Relaxed structures: SnSb2S2Te2

One point defect at a time was put into SnSb2S2Te2: Sb vacancy; Te vacancy; Sn-on-Te antisite. The perfect cell has 28 atoms. Its lattice was held, and the atoms relaxed.

A neutral Sb vacancy in SnSb2S2Te2 (R-3m), 28-atom cell, relaxed in r2SCAN:
{"group": "R3m", "cell": {"a": 8.322, "c": 38.035}, "sites": [["S", "3a", 0, 0, 0.3001], ["S", "3a", 0, 0, 0.7032], ["S", "9b", 0.0044, 0.5022, 0.7026], ["S", "9b", 0.0267, 0.5133, 0.2945], ["Sb", "3a", 0, 0, 0.1447], ["Sb", "9b", 0.1709, 0.3418, 0.198], ["Sb", "9b", 0.172, 0.344, 0.4714], ["Sn", "3a", 0, 0, 0.9989], ["Sn", "9b", 0.0074, 0.5037, 0.0003], ["Te", "3a", 0, 0, 0.4295], ["Te", "3a", 0, 0, 0.5872], ["Te", "9b", 0.0256, 0.5128, 0.5636], ["Te", "9b", 0.1691, 0.3381, 0.7606]]}

A neutral Sb vacancy in SnSb2S2Te2 (R-3m), 28-atom cell, relaxed in PBEsol:
{"group": "R3m", "cell": {"a": 8.22, "c": 37.562}, "sites": [["S", "3a", 0, 0, 0.2969], ["S", "3a", 0, 0, 0.708], ["S", "9b", 0.0073, 0.5037, 0.2947], ["S", "9b", 0.1679, 0.3359, 0.04], ["Sb", "3a", 0, 0, 0.1373], ["Sb", "9b", 0.004, 0.502, 0.8647], ["Sb", "9b", 0.1724, 0.3447, 0.4713], ["Sn", "3a", 0, 0, 0.9992], ["Sn", "9b", 0.006, 0.503, 0.9993], ["Te", "3a", 0, 0, 0.4275], ["Te", "3a", 0, 0, 0.5778], ["Te", "9b", 0.0013, 0.5007, 0.4231], ["Te", "9b", 0.0262, 0.5131, 0.5701]]}

A neutral Te vacancy in SnSb2S2Te2 (R-3m), 28-atom cell, relaxed in r2SCAN:
{"group": "R3m", "cell": {"a": 8.322, "c": 38.035}, "sites": [["S", "3a", 0, 0, 0.2945], ["S", "3a", 0, 0, 0.7004], ["S", "9b", 0.0118, 0.5059, 0.2969], ["S", "9b", 0.1805, 0.3609, 0.0359], ["Sb", "3a", 0, 0, 0.1549], ["Sb", "3a", 0, 0, 0.8561], ["Sb", "9b", 0.0155, 0.5077, 0.1353], ["Sb", "9b", 0.18, 0.3601, 0.1996], ["Sn", "3a", 0, 0, 0.0002], ["Sn", "9b", 0.1713, 0.3426, 0.3309], ["Te", "3a", 0, 0, 0.4143], ["Te", "9b", 0.0029, 0.5015, 0.5705], ["Te", "9b", 0.1737, 0.3473, 0.7651]]}

A neutral Te vacancy in SnSb2S2Te2 (R-3m), 28-atom cell, relaxed in PBEsol:
{"group": "R3m", "cell": {"a": 8.22, "c": 37.562}, "sites": [["S", "3a", 0, 0, 0.2916], ["S", "3a", 0, 0, 0.7028], ["S", "9b", 0.001, 0.5005, 0.294], ["S", "9b", 0.1731, 0.3461, 0.0374], ["Sb", "3a", 0, 0, 0.1535], ["Sb", "3a", 0, 0, 0.8603], ["Sb", "9b", 0.0079, 0.5039, 0.1359], ["Sb", "9b", 0.1826, 0.3652, 0.1988], ["Sn", "3a", 0, 0, 0.999], ["Sn", "9b", 0.1704, 0.3408, 0.3313], ["Te", "3a", 0, 0, 0.4184], ["Te", "9b", 0.1674, 0.3348, 0.9069], ["Te", "9b", 0.1748, 0.3496, 0.7615]]}

A neutral Sn-on-Te antisite in SnSb2S2Te2 (R-3m), 28-atom cell, relaxed in r2SCAN:
{"group": "R3m", "cell": {"a": 8.322, "c": 38.035}, "sites": [["S", "3a", 0, 0, 0.2903], ["S", "3a", 0, 0, 0.7027], ["S", "9b", 0.0065, 0.5033, 0.7027], ["S", "9b", 0.0294, 0.5147, 0.2911], ["Sb", "3a", 0, 0, 0.1494], ["Sb", "3a", 0, 0, 0.862], ["Sb", "9b", 0.1682, 0.3363, 0.47], ["Sb", "9b", 0.1745, 0.349, 0.1966], ["Sn", "3a", 0, 0, 0.0008], ["Sn", "3a", 0, 0, 0.5878], ["Sn", "9b", 0.1675, 0.3351, 0.3331], ["Te", "3a", 0, 0, 0.4258], ["Te", "9b", 0.1697, 0.3394, 0.906], ["Te", "9b", 0.1717, 0.3435, 0.761]]}

A neutral Sn-on-Te antisite in SnSb2S2Te2 (R-3m), 28-atom cell, relaxed in PBEsol:
{"group": "R3m", "cell": {"a": 8.22, "c": 37.562}, "sites": [["S", "3a", 0, 0, 0.2914], ["S", "3a", 0, 0, 0.7057], ["S", "9b", 0.0058, 0.5029, 0.7047], ["S", "9b", 0.0202, 0.5101, 0.2915], ["Sb", "3a", 0, 0, 0.1463], ["Sb", "3a", 0, 0, 0.8625], ["Sb", "9b", 0.168, 0.336, 0.4697], ["Sb", "9b", 0.1762, 0.3523, 0.1962], ["Sn", "3a", 0, 0, 0.5865], ["Sn", "3a", 0, 0, 0.9999], ["Sn", "9b", 0.1672, 0.3345, 0.3335], ["Te", "3a", 0, 0, 0.4242], ["Te", "9b", 0.1699, 0.3398, 0.907], ["Te", "9b", 0.1718, 0.3435, 0.7587]]}
